Relaxed structures from a DFT study of S on N's site in InN (P63mc)

They can include metastable forms and reference structures, such as a clean host or a free molecule. Learned potentials proposed many of the starting structures, and made any amorphous part.

A periodic cell (In36N35S, charge +1), relaxed in r2SCAN:
72
Lattice="10.6423 0 0 5.3212 9.2165 0 0 0 11.4437" pbc="T T T"
S 10.644 2.048 2.125
N 3.576 2.054 2.148
N 7.067 2.056 2.148
N 8.847 5.141 2.147
N 12.437 5.14 2.147
N 7.102 8.162 2.145
N 14.183 8.162 2.146
N 5.321 5.119 2.161
N 10.643 8.192 2.163
In 5.322 1.024 2.846
In 3.551 4.098 2.85
In 5.321 7.162 2.849
In 8.869 7.168 2.845
In 12.416 7.168 2.846
In 7.089 4.099 2.85
In 2.01 0.885 2.966
In 8.632 0.886 2.968
In 10.641 4.369 2.967
N 5.329 1.028 5.011
N 3.554 4.102 5.013
N 7.101 4.103 5.013
N 5.328 7.171 5.012
N 8.879 7.176 5.011
N 12.422 7.176 5.011
N 1.802 1.015 5.085
N 8.855 1.017 5.085
N 10.648 4.129 5.087
In 3.583 2.072 5.735
In 7.075 2.074 5.735
In 10.65 2.055 5.704
In 5.328 5.126 5.711
In 8.844 5.144 5.735
In 12.453 5.143 5.736
In 7.101 8.162 5.735
In 10.651 8.2 5.712
In 14.2 8.164 5.735
N 10.642 2.047 7.89
N 3.569 2.06 7.886
N 7.073 2.061 7.886
N 5.32 5.119 7.877
N 8.845 5.133 7.886
N 12.437 5.132 7.886
N 7.095 8.165 7.886
N 10.642 8.192 7.879
N 14.19 8.166 7.885
In 1.805 1.004 8.496
In 8.836 1.005 8.498
In 10.641 4.132 8.496
In 5.321 1.016 8.587
In 3.555 4.101 8.585
In 7.084 4.101 8.585
In 5.32 7.156 8.584
In 8.875 7.172 8.588
In 12.409 7.172 8.588
N 1.816 1.006 10.668
N 8.845 1.01 10.67
N 10.649 4.141 10.668
N 5.33 1.026 10.753
N 3.554 4.1 10.753
N 7.103 4.1 10.753
N 5.328 7.172 10.751
N 8.878 7.173 10.752
N 12.422 7.174 10.753
In 10.652 2.054 11.057
In 3.551 2.05 11.419
In 7.108 2.051 11.419
In 5.329 5.125 11.44
In 8.879 5.122 11.419
In 12.42 5.123 11.419
In 7.101 8.2 11.417
In 10.65 8.197 11.435
In 14.198 8.203 11.418

A periodic cell (In70N69S, charge +1), relaxed in r2SCAN:
140
Lattice="10.6423 6.1444 -5.7219 3.5474 12.2887 5.7219 12.4161 -3.0722 5.7219" pbc="T T T"
N 8.835 5.062 -3.58
N 12.443 5.069 -3.578
S 10.642 8.191 -3.597
In 7.058 4.042 -2.879
In 10.641 4.098 -2.873
In 8.605 7.016 -2.776
In 12.679 7.02 -2.773
N 1.813 1.003 -0.773
N 7.09 4.092 -0.71
N 10.64 4.105 -0.709
N 14.189 4.098 -0.719
N 17.734 4.094 -0.713
N 8.843 7.152 -0.661
N 12.445 7.154 -0.657
N 15.972 7.17 -0.708
N 14.189 10.238 -0.701
N 10.646 10.271 -0.657
N 12.424 13.316 -0.707
In 3.552 2.046 -0.025
In 7.096 2.045 -0.017
In 10.637 2.051 -0.034
In 14.201 2.05 -0.034
In 5.316 5.117 -0.015
In 8.862 5.093 0.015
In 12.417 5.094 0.013
In 15.961 5.121 -0.026
In 19.506 5.116 -0.03
In 7.069 8.2 0.015
In 10.642 8.192 -0.045
In 14.217 8.205 0.019
In 17.747 8.192 -0.011
In 8.847 11.278 0.013
In 12.442 11.281 0.019
In 15.965 11.265 -0.01
In 14.194 14.345 -0.011
N 3.614 2.051 2.147
N 7.127 2.057 2.15
N 10.635 2.064 2.132
N 14.208 2.064 2.133
N 15.932 5.13 2.141
N 19.444 5.119 2.143
N 1.809 5.175 2.148
N 10.641 8.191 2.125
N 21.254 8.24 2.145
N 19.488 11.277 2.143
N 10.636 14.305 2.142
N 17.737 14.311 2.143
N 5.323 -1.025 2.151
N 17.732 2.045 2.153
N 5.316 5.117 2.154
N 8.862 5.118 2.172
N 12.403 5.116 2.169
N 7.09 8.187 2.172
N 14.192 8.197 2.176
N 17.743 8.191 2.158
N 8.859 11.256 2.169
N 12.422 11.264 2.176
N 15.958 11.262 2.16
N 14.192 14.343 2.158
In 5.387 1.02 2.845
In 8.886 1.022 2.84
In 15.958 1.022 2.84
In 12.421 1.067 2.775
In 14.178 4.101 2.849
In 17.672 4.091 2.843
In 8.873 7.171 2.839
In 12.409 7.171 2.835
In 15.967 7.169 2.843
In 19.511 7.166 2.849
In 10.641 10.233 2.835
In 17.731 10.241 2.847
In 21.258 10.291 2.836
In 8.866 13.3 2.849
In 12.419 13.315 2.844
In 15.961 13.307 2.847
In 19.515 13.315 2.834
In 17.768 16.336 2.836
In 3.549 4.097 2.855
In 7.088 4.097 2.853
In 10.632 4.097 2.857
In 5.318 7.162 2.853
In 7.09 10.231 2.856
In 14.193 10.242 2.866
In 23.061 7.469 2.95
N 10.606 -2.071 4.947
N 12.419 1.067 4.95
N 8.877 1.018 5.014
N 15.957 1.019 5.014
N 7.091 4.092 5.019
N 10.639 4.095 5.022
N 14.189 4.098 5.017
N 17.733 4.091 5.012
N 5.316 7.165 5.019
N 8.87 7.168 5.007
N 12.41 7.164 5.003
N 15.966 7.162 5.007
N 19.518 7.16 5.013
N 3.548 10.248 5.014
N 7.094 10.235 5.021
N 10.637 10.235 5.003
N 14.192 10.24 5.034
N 17.74 10.242 5.021
N 21.287 10.237 5.003
N 8.871 13.309 5.017
N 12.414 13.316 5.007
N 15.966 13.313 5.021
N 19.519 13.316 5.001
N 23.056 13.308 5.009
In 12.416 -1.025 5.335
In 10.643 2.05 5.696
In 14.191 2.053 5.697
In 8.862 5.123 5.697
In 12.412 5.122 5.701
In 15.962 5.122 5.705
In 7.095 8.184 5.696
In 10.641 8.191 5.698
In 14.187 8.18 5.685
In 17.737 8.185 5.687
In 5.324 11.263 5.694
In 8.869 11.259 5.7
In 12.404 11.268 5.685
In 15.965 11.265 5.713
In 19.519 11.273 5.688
In 23.059 11.261 5.696
In 21.286 14.337 5.702
In 24.826 14.333 5.691
N 12.416 5.122 7.873
N 15.987 5.144 7.872
N 10.644 8.193 7.867
N 14.188 8.172 7.853
N 17.747 8.178 7.853
N 12.397 11.274 7.853
N 15.965 11.266 7.904
N 19.533 11.273 7.854
In 14.153 10.219 8.493
In 17.776 10.223 8.496
In 14.219 4.153 8.567
In 12.412 7.17 8.561
In 15.97 7.185 8.561
In 10.642 10.236 8.561

A periodic cell (In36N35S, charge +1), relaxed in HSE06:
72
Lattice="10.6423 0 0 5.3212 9.2165 0 0 0 11.4437" pbc="T T T"
S 10.644 2.048 2.125
N 3.576 2.054 2.148
N 7.067 2.056 2.148
N 8.847 5.141 2.147
N 12.437 5.14 2.147
N 7.102 8.162 2.145
N 14.183 8.162 2.146
N 5.321 5.119 2.161
N 10.643 8.192 2.163
In 5.322 1.024 2.846
In 3.551 4.098 2.85
In 5.321 7.162 2.849
In 8.869 7.168 2.845
In 12.416 7.168 2.846
In 7.089 4.099 2.85
In 2.01 0.885 2.966
In 8.632 0.886 2.968
In 10.641 4.369 2.967
N 5.329 1.028 5.011
N 3.554 4.102 5.013
N 7.101 4.103 5.013
N 5.328 7.171 5.012
N 8.879 7.176 5.011
N 12.422 7.176 5.011
N 1.802 1.015 5.085
N 8.855 1.017 5.085
N 10.648 4.129 5.087
In 3.583 2.072 5.735
In 7.075 2.074 5.735
In 10.65 2.055 5.704
In 5.328 5.126 5.711
In 8.844 5.144 5.735
In 12.453 5.143 5.736
In 7.101 8.162 5.735
In 10.651 8.2 5.712
In 14.2 8.164 5.735
N 10.642 2.047 7.89
N 3.569 2.06 7.886
N 7.073 2.061 7.886
N 5.32 5.119 7.877
N 8.845 5.133 7.886
N 12.437 5.132 7.886
N 7.095 8.165 7.886
N 10.642 8.192 7.879
N 14.19 8.166 7.885
In 1.805 1.004 8.496
In 8.836 1.005 8.498
In 10.641 4.132 8.496
In 5.321 1.016 8.587
In 3.555 4.101 8.585
In 7.084 4.101 8.585
In 5.32 7.156 8.584
In 8.875 7.172 8.588
In 12.409 7.172 8.588
N 1.816 1.006 10.668
N 8.845 1.01 10.67
N 10.649 4.141 10.668
N 5.33 1.026 10.753
N 3.554 4.1 10.753
N 7.103 4.1 10.753
N 5.328 7.172 10.751
N 8.878 7.173 10.752
N 12.422 7.174 10.753
In 10.652 2.054 11.057
In 3.551 2.05 11.419
In 7.108 2.051 11.419
In 5.329 5.125 11.44
In 8.879 5.122 11.419
In 12.42 5.123 11.419
In 7.101 8.2 11.417
In 10.65 8.197 11.435
In 14.198 8.203 11.418

A periodic cell (In36N35S, net moment 1 μB), relaxed in HSE06:
72
Lattice="10.6423 0 0 5.3212 9.2165 0 0 0 11.4437" pbc="T T T"
N 3.578 2.055 2.148
N 7.067 2.056 2.148
S 10.645 2.051 2.129
N 8.849 5.143 2.146
N 12.438 5.144 2.147
N 7.105 8.164 2.146
N 14.183 8.164 2.147
N 5.322 5.12 2.162
N 10.644 8.194 2.159
In 5.322 1.022 2.846
In 8.871 7.17 2.845
In 12.416 7.17 2.846
In 3.553 4.099 2.851
In 7.09 4.099 2.851
In 5.322 7.162 2.85
In 2.017 0.882 2.968
In 8.626 0.883 2.969
In 10.642 4.379 2.968
N 5.327 1.027 5.012
N 3.553 4.101 5.014
N 7.099 4.101 5.013
N 5.326 7.171 5.013
N 8.875 7.174 5.011
N 12.421 7.173 5.011
N 1.801 1.014 5.083
N 8.853 1.015 5.082
N 10.647 4.126 5.082
In 3.582 2.07 5.736
In 7.073 2.071 5.736
In 10.649 2.053 5.706
In 5.327 5.125 5.712
In 8.845 5.142 5.735
In 12.451 5.141 5.736
In 7.1 8.162 5.736
In 10.649 8.197 5.709
In 14.197 8.163 5.736
N 10.644 2.048 7.891
N 3.569 2.06 7.887
N 7.077 2.06 7.886
N 5.322 5.12 7.878
N 8.85 5.133 7.885
N 12.437 5.132 7.887
N 7.096 8.169 7.886
N 10.644 8.193 7.876
N 14.192 8.17 7.886
In 1.806 1.005 8.501
In 8.838 1.006 8.503
In 10.642 4.132 8.5
In 5.322 1.017 8.586
In 3.556 4.101 8.585
In 7.087 4.101 8.584
In 5.322 7.158 8.583
In 8.876 7.172 8.585
In 12.411 7.173 8.585
N 1.813 1.008 10.673
N 8.844 1.011 10.675
N 10.646 4.138 10.672
N 8.877 7.173 10.748
N 12.42 7.173 10.75
N 5.327 1.025 10.75
N 3.552 4.099 10.752
N 7.101 4.099 10.751
N 5.326 7.171 10.75
In 10.651 2.053 11.053
In 3.552 2.05 11.418
In 7.103 2.051 11.418
In 5.327 5.124 11.441
In 8.876 5.124 11.416
In 12.419 5.124 11.417
In 7.101 8.197 11.416
In 10.649 8.196 11.434
In 14.196 8.2 11.417

A periodic cell (In36N35S, charge +1), relaxed in DD-RSH-CAM:
72
Lattice="10.6423 0 0 5.3212 9.2165 0 0 0 11.4437" pbc="T T T"
S 10.644 2.048 2.125
N 3.576 2.054 2.148
N 7.067 2.056 2.148
N 8.847 5.141 2.147
N 12.437 5.14 2.147
N 7.102 8.162 2.145
N 14.183 8.162 2.146
N 5.321 5.119 2.161
N 10.643 8.192 2.163
In 5.322 1.024 2.846
In 3.551 4.098 2.85
In 5.321 7.162 2.849
In 8.869 7.168 2.845
In 12.416 7.168 2.846
In 7.089 4.099 2.85
In 2.01 0.885 2.966
In 8.632 0.886 2.968
In 10.641 4.369 2.967
N 5.329 1.028 5.011
N 3.554 4.102 5.013
N 7.101 4.103 5.013
N 5.328 7.171 5.012
N 8.879 7.176 5.011
N 12.422 7.176 5.011
N 1.802 1.015 5.085
N 8.855 1.017 5.085
N 10.648 4.129 5.087
In 3.583 2.072 5.735
In 7.075 2.074 5.735
In 10.65 2.055 5.704
In 5.328 5.126 5.711
In 8.844 5.144 5.735
In 12.453 5.143 5.736
In 7.101 8.162 5.735
In 10.651 8.2 5.712
In 14.2 8.164 5.735
N 10.642 2.047 7.89
N 3.569 2.06 7.886
N 7.073 2.061 7.886
N 5.32 5.119 7.877
N 8.845 5.133 7.886
N 12.437 5.132 7.886
N 7.095 8.165 7.886
N 10.642 8.192 7.879
N 14.19 8.166 7.885
In 1.805 1.004 8.496
In 8.836 1.005 8.498
In 10.641 4.132 8.496
In 5.321 1.016 8.587
In 3.555 4.101 8.585
In 7.084 4.101 8.585
In 5.32 7.156 8.584
In 8.875 7.172 8.588
In 12.409 7.172 8.588
N 1.816 1.006 10.668
N 8.845 1.01 10.67
N 10.649 4.141 10.668
N 5.33 1.026 10.753
N 3.554 4.1 10.753
N 7.103 4.1 10.753
N 5.328 7.172 10.751
N 8.878 7.173 10.752
N 12.422 7.174 10.753
In 10.652 2.054 11.057
In 3.551 2.05 11.419
In 7.108 2.051 11.419
In 5.329 5.125 11.44
In 8.879 5.122 11.419
In 12.42 5.123 11.419
In 7.101 8.2 11.417
In 10.65 8.197 11.435
In 14.198 8.203 11.418

A periodic cell (In36N35S, net moment 1 μB), relaxed in DD-RSH-CAM:
72
Lattice="10.6423 0 0 5.3212 9.2165 0 0 0 11.4437" pbc="T T T"
N 3.579 2.055 2.148
N 7.066 2.056 2.148
S 10.645 2.051 2.128
N 8.848 5.144 2.146
N 12.439 5.144 2.147
N 7.105 8.163 2.146
N 14.182 8.162 2.147
N 5.322 5.12 2.162
N 10.644 8.193 2.16
In 5.322 1.022 2.846
In 8.871 7.17 2.845
In 12.415 7.17 2.846
In 3.553 4.099 2.85
In 7.091 4.099 2.85
In 5.322 7.162 2.85
In 2.021 0.88 2.97
In 8.622 0.88 2.971
In 10.642 4.384 2.97
N 5.327 1.027 5.012
N 3.554 4.101 5.014
N 7.099 4.101 5.014
N 5.326 7.171 5.013
N 8.876 7.174 5.011
N 12.421 7.173 5.011
N 1.802 1.014 5.085
N 8.852 1.015 5.085
N 10.647 4.127 5.085
In 3.582 2.071 5.736
In 7.073 2.071 5.736
In 10.649 2.053 5.707
In 5.327 5.125 5.711
In 8.844 5.142 5.735
In 12.452 5.142 5.737
In 7.1 8.162 5.736
In 10.649 8.198 5.709
In 14.198 8.163 5.736
N 10.643 2.048 7.893
N 3.569 2.06 7.887
N 7.076 2.06 7.886
N 5.322 5.12 7.878
N 8.849 5.133 7.886
N 12.437 5.132 7.887
N 7.096 8.168 7.886
N 10.644 8.193 7.877
N 14.191 8.169 7.886
In 1.806 1.005 8.499
In 8.838 1.005 8.502
In 10.642 4.133 8.498
In 5.322 1.017 8.585
In 3.557 4.101 8.585
In 7.087 4.101 8.584
In 5.322 7.158 8.583
In 8.876 7.172 8.585
In 12.411 7.172 8.585
N 1.814 1.007 10.671
N 8.843 1.01 10.673
N 10.647 4.14 10.67
N 8.877 7.174 10.749
N 5.327 1.025 10.751
N 3.552 4.099 10.753
N 7.101 4.1 10.751
N 5.326 7.172 10.75
N 12.42 7.173 10.75
In 10.651 2.053 11.045
In 3.552 2.05 11.418
In 7.103 2.051 11.417
In 5.327 5.124 11.441
In 8.877 5.124 11.416
In 12.419 5.124 11.417
In 7.101 8.198 11.415
In 10.649 8.197 11.433
In 14.196 8.2 11.416
